Relaxed structures: GaSe

A uniaxial stress strained GaSe along [11-20]. Positive strain is tensile. The atoms and the rest of the lattice relaxed, so that the only stress is the imposed one.

GaSe (P-6m2), -1.2% uniaxial strain along [11-20], relaxed in PBE+D3(BJ) (VASP):
{"group": "Amm2", "cell": {"a": 15.888, "b": 3.728, "c": 6.553}, "sites": [["Ga", "4c", 0.0769, 0, 0.002], ["Ga", "4c", 0.4232, 0, 0.3328], ["Se", "4c", 0.1515, 0, 0.3339], ["Se", "4c", 0.3484, 0, 0.6646]]}

GaSe (P-6m2), +1.2% uniaxial strain along [11-20], relaxed in PBE+D3(BJ) (VASP):
{"group": "Amm2", "cell": {"a": 15.796, "b": 3.818, "c": 6.517}, "sites": [["Ga", "4c", 0.0774, 0, 0.002], ["Ga", "4c", 0.4226, 0, 0.6662], ["Se", "4c", 0.1514, 0, 0.6672], ["Se", "4c", 0.3485, 0, 0.3313]]}

GaSe (P-6m2), +2.4% uniaxial strain along [11-20], relaxed in PBE+D3(BJ) (VASP):
{"group": "Amm2", "cell": {"a": 15.743, "b": 3.864, "c": 6.498}, "sites": [["Ga", "4c", 0.0777, 0, 0.0039], ["Ga", "4c", 0.4223, 0, 0.6658], ["Se", "4c", 0.1514, 0, 0.6676], ["Se", "4c", 0.3485, 0, 0.3294]]}

GaSe (P-6m2), +2.4% uniaxial strain along [11-20], other dimensions held, relaxed in PBE+D3(BJ) (VASP):
{"group": "Amm2", "cell": {"a": 15.844, "b": 3.864, "c": 6.535}, "sites": [["Ga", "4c", 0.0773, 0, 0.0027], ["Ga", "4c", 0.4227, 0, 0.6664], ["Se", "4c", 0.1504, 0, 0.667], ["Se", "4c", 0.3495, 0, 0.3306]]}
